Relaxed structures: CdBe4Se5

Films of CdBe4Se5 with (100) faces were cut to different thicknesses. Each has the bulk's composition, and bare surfaces. Indices refer to the conventional cell of the ordered crystal (I-4m2). The in-plane lattice was held at the bulk's, and all atoms relaxed.

The (100) surface of CdBe4Se5 (I-4m2), 3.7 Å film, relaxed in PBEsol (VASP):
20
Lattice="3.7213 0 0 0 27.2415 0 0 0 14.8607" pbc="T T F"
Se 0 0.994 5.719
Se 0 11.963 5.768
Be 1.861 11.136 6.585
Se 0 23.306 6.714
Se 0 6.742 6.797
Be 0 2.779 6.876
Cd 1.861 27.183 7.108
Be 1.861 5.723 7.167
Be 1.861 22.304 7.226
Se 0 17.269 7.269
Se 1.861 3.648 7.591
Be 0 8.683 7.635
Be 0 19.343 7.694
Cd 0 13.563 7.752
Be 1.861 16.399 7.984
Se 1.861 9.685 8.146
Se 1.861 20.363 8.064
Be 0 24.756 8.276
Se 1.861 14.615 9.142
Se 1.861 25.584 9.092

The (100) surface of CdBe4Se5 (I-4m2), 5.6 Å film, relaxed in PBEsol (VASP):
30
Lattice="3.7213 0 0 0 27.2415 0 0 0 16.7214" pbc="T T F"
Se 0 11.783 6.171
Se 0 1.852 6.352
Se 0 6.841 6.43
Se 0 17.78 6.428
Se 0 22.896 6.429
Cd 1.861 0.191 6.805
Be 1.861 10.851 6.827
Be 1.861 5.829 6.945
Be 1.861 16.762 6.934
Be 1.861 21.884 6.938
Be 0 2.846 8.361
Se 1.861 4.169 8.361
Be 0 7.992 8.361
Se 1.861 9.296 8.361
Cd 0 13.252 8.361
Se 1.861 15.122 8.361
Be 0 18.93 8.361
Se 1.861 20.229 8.361
Be 0 24.052 8.361
Se 1.861 25.343 8.361
Be 1.861 5.829 9.776
Be 1.861 16.762 9.787
Be 1.861 21.884 9.784
Cd 1.861 0.191 9.916
Be 1.861 10.851 9.895
Se 0 6.841 10.291
Se 0 17.78 10.293
Se 0 22.896 10.292
Se 0 1.852 10.369
Se 0 11.783 10.55

The (100) surface of CdBe4Se5 (I-4m2), 7.4 Å film, relaxed in PBEsol (VASP):
40
Lattice="3.7213 0 0 0 27.2415 0 0 0 18.582" pbc="T T F"
Se 0 1.973 6.089
Se 0 11.738 6.32
Se 0 22.796 6.252
Se 0 6.967 6.517
Se 0 17.684 6.552
Cd 1.861 0.365 6.722
Be 1.861 21.856 6.879
Be 1.861 5.955 7.034
Be 1.861 10.862 7.063
Be 1.861 16.746 7.193
Be 0 24.138 8.013
Se 1.861 25.401 8.031
Be 0 2.92 8.061
Se 1.861 4.202 8.298
Be 0 18.993 8.342
Be 0 8.057 8.444
Cd 0 13.345 8.363
Se 1.861 20.277 8.352
Se 1.861 9.341 8.611
Se 1.861 15.177 8.679
Se 0 1.556 9.903
Se 0 22.962 9.971
Be 1.861 21.678 10.138
Be 1.861 5.372 10.24
Se 0 6.656 10.23
Cd 1.861 26.966 10.219
Se 0 17.822 10.284
Be 1.861 16.541 10.521
Be 1.861 10.517 10.569
Se 0 11.781 10.551
Be 0 3.126 11.389
Be 0 19.576 11.548
Be 0 24.483 11.519
Be 0 8.235 11.703
Cd 0 13.986 11.86
Se 1.861 4.063 12.03
Se 1.861 20.588 12.065
Se 1.861 9.175 12.33
Se 1.861 25.359 12.262
Se 1.861 15.593 12.493
